Relaxed structures: TiMoP2

In TiMoP2, one P atom in 18 (next to 4 Mo and 2 Ti) was replaced by S, Cl or As. All runs used one cell of 36 atoms, in which the atoms and the lattice relaxed.

TiMoP2 (Imm2), relaxed in r2SCAN (VASP):
{"group": "Imm2", "cell": {"a": 3.202, "b": 3.302, "c": 11.157}, "sites": [["Mo", "2a", 0, 0, 0.4976], ["P", "2a", 0, 0, 0.0838], ["P", "2b", 0, 0.5, 0.8324], ["Ti", "2b", 0, 0.5, 0.2514]]}

TiMoP2 (Imm2), relaxed in PBEsol (VASP):
{"group": "Imm2", "cell": {"a": 3.184, "b": 3.282, "c": 10.992}, "sites": [["Mo", "2a", 0, 0, 0.498], ["P", "2a", 0, 0, 0.0843], ["P", "2b", 0, 0.5, 0.8311], ["Ti", "2b", 0, 0.5, 0.2519]]}

S substituting for P (next to 4 Mo and 2 Ti) in TiMoP2 (Imm2), 1 in 18, relaxed in r2SCAN (VASP):
{"group": "Imm2", "cell": {"a": 9.623, "b": 9.875, "c": 11.167}, "sites": [["Mo", "2b", 0, 0.5, 0.8352], ["Mo", "4c", 0.1668, 0, 0.3357], ["Mo", "4d", 0, 0.1671, 0.8359], ["Mo", "8e", 0.167, 0.3336, 0.3358], ["P", "2a", 0, 0, 0.5008], ["P", "4c", 0.1651, 0, 0.7498], ["P", "4c", 0.1667, 0.5, 0.0002], ["P", "4d", 0, 0.1665, 0.2496], ["P", "4d", 0, 0.333, 0.5015], ["P", "8e", 0.1667, 0.1674, 0.0012], ["P", "8e", 0.1669, 0.333, 0.7496], ["S", "2b", 0, 0.5, 0.2494], ["Ti", "2a", 0, 0, 0.0812], ["Ti", "4c", 0.1668, 0.5, 0.5815], ["Ti", "4d", 0, 0.3338, 0.0824], ["Ti", "8e", 0.1665, 0.1666, 0.5818]]}

S substituting for P (next to 4 Mo and 2 Ti) in TiMoP2 (Imm2), 1 in 18, relaxed in PBEsol (VASP):
{"group": "Imm2", "cell": {"a": 9.566, "b": 9.811, "c": 11.008}, "sites": [["Mo", "2b", 0, 0.5, 0.8347], ["Mo", "4c", 0.1667, 0, 0.3353], ["Mo", "4d", 0, 0.1672, 0.8355], ["Mo", "8e", 0.1665, 0.3339, 0.3353], ["P", "2a", 0, 0, 0.5021], ["P", "4c", 0.165, 0, 0.7493], ["P", "4c", 0.1668, 0.5, 0.0012], ["P", "4d", 0, 0.1664, 0.249], ["P", "4d", 0, 0.333, 0.503], ["P", "8e", 0.1666, 0.1674, 0.0024], ["P", "8e", 0.167, 0.333, 0.749], ["S", "2b", 0, 0.5, 0.2492], ["Ti", "2a", 0, 0, 0.0808], ["Ti", "4c", 0.1669, 0.5, 0.5812], ["Ti", "4d", 0, 0.3343, 0.0825], ["Ti", "8e", 0.1666, 0.1666, 0.5815]]}

Cl substituting for P (next to 4 Mo and 2 Ti) in TiMoP2 (Imm2), 1 in 18, relaxed in r2SCAN (VASP):
{"group": "Imm2", "cell": {"a": 9.65, "b": 9.874, "c": 11.183}, "sites": [["Cl", "2b", 0, 0.5, 0.2484], ["Mo", "2b", 0, 0.5, 0.8347], ["Mo", "4c", 0.1673, 0, 0.3357], ["Mo", "4d", 0, 0.1673, 0.8363], ["Mo", "8e", 0.1711, 0.3307, 0.3368], ["P", "2a", 0, 0, 0.5008], ["P", "4c", 0.1647, 0, 0.7511], ["P", "4c", 0.1659, 0.5, 0.9999], ["P", "4d", 0, 0.167, 0.2503], ["P", "4d", 0, 0.3316, 0.5003], ["P", "8e", 0.166, 0.3334, 0.7493], ["P", "8e", 0.1666, 0.1676, 0.0019], ["Ti", "2a", 0, 0, 0.0818], ["Ti", "4c", 0.1662, 0.5, 0.5802], ["Ti", "4d", 0, 0.3315, 0.08], ["Ti", "8e", 0.1666, 0.166, 0.5819]]}

Cl substituting for P (next to 4 Mo and 2 Ti) in TiMoP2 (Imm2), 1 in 18, relaxed in PBEsol (VASP):
{"group": "Imm2", "cell": {"a": 9.586, "b": 9.807, "c": 11.025}, "sites": [["Cl", "2b", 0, 0.5, 0.2489], ["Mo", "2b", 0, 0.5, 0.834], ["Mo", "4c", 0.1671, 0, 0.3352], ["Mo", "4d", 0, 0.1675, 0.8359], ["Mo", "8e", 0.1696, 0.3315, 0.3362], ["P", "2a", 0, 0, 0.5019], ["P", "4c", 0.1644, 0, 0.7505], ["P", "4c", 0.1661, 0.5, 0.0007], ["P", "4d", 0, 0.1667, 0.2496], ["P", "4d", 0, 0.3315, 0.502], ["P", "8e", 0.1663, 0.3334, 0.7486], ["P", "8e", 0.1665, 0.1677, 0.0029], ["Ti", "2a", 0, 0, 0.0813], ["Ti", "4c", 0.1664, 0.5, 0.5799], ["Ti", "4d", 0, 0.3329, 0.081], ["Ti", "8e", 0.1668, 0.166, 0.5816]]}

As substituting for P (next to 4 Mo and 2 Ti) in TiMoP2 (Imm2), 1 in 18, relaxed in r2SCAN (VASP):
{"group": "Imm2", "cell": {"a": 9.626, "b": 9.935, "c": 11.172}, "sites": [["As", "2b", 0, 0.5, 0.248], ["Mo", "2b", 0, 0.5, 0.8357], ["Mo", "4c", 0.1669, 0, 0.3357], ["Mo", "4d", 0, 0.1668, 0.836], ["Mo", "8e", 0.1697, 0.33, 0.337], ["P", "2a", 0, 0, 0.5011], ["P", "4c", 0.1664, 0.5, 0.0006], ["P", "4c", 0.1667, 0, 0.7507], ["P", "4d", 0, 0.1663, 0.2497], ["P", "4d", 0, 0.3322, 0.5003], ["P", "8e", 0.1658, 0.3339, 0.7492], ["P", "8e", 0.1667, 0.1661, 0.0015], ["Ti", "2a", 0, 0, 0.0825], ["Ti", "4c", 0.1659, 0.5, 0.5814], ["Ti", "4d", 0, 0.3304, 0.0789], ["Ti", "8e", 0.1668, 0.1662, 0.5821]]}

As substituting for P (next to 4 Mo and 2 Ti) in TiMoP2 (Imm2), 1 in 18, relaxed in PBEsol (VASP):
{"group": "Imm2", "cell": {"a": 9.571, "b": 9.877, "c": 11.007}, "sites": [["As", "2b", 0, 0.5, 0.2479], ["Mo", "2b", 0, 0.5, 0.8352], ["Mo", "4c", 0.167, 0, 0.3352], ["Mo", "4d", 0, 0.1668, 0.8356], ["Mo", "8e", 0.1697, 0.3298, 0.3365], ["P", "2a", 0, 0, 0.5023], ["P", "4c", 0.1663, 0.5, 0.0019], ["P", "4c", 0.1667, 0, 0.7503], ["P", "4d", 0, 0.1663, 0.2493], ["P", "4d", 0, 0.332, 0.5016], ["P", "8e", 0.1657, 0.334, 0.7486], ["P", "8e", 0.1667, 0.1661, 0.0029], ["Ti", "2a", 0, 0, 0.082], ["Ti", "4c", 0.1658, 0.5, 0.5808], ["Ti", "4d", 0, 0.3305, 0.0787], ["Ti", "8e", 0.1669, 0.1661, 0.5818]]}
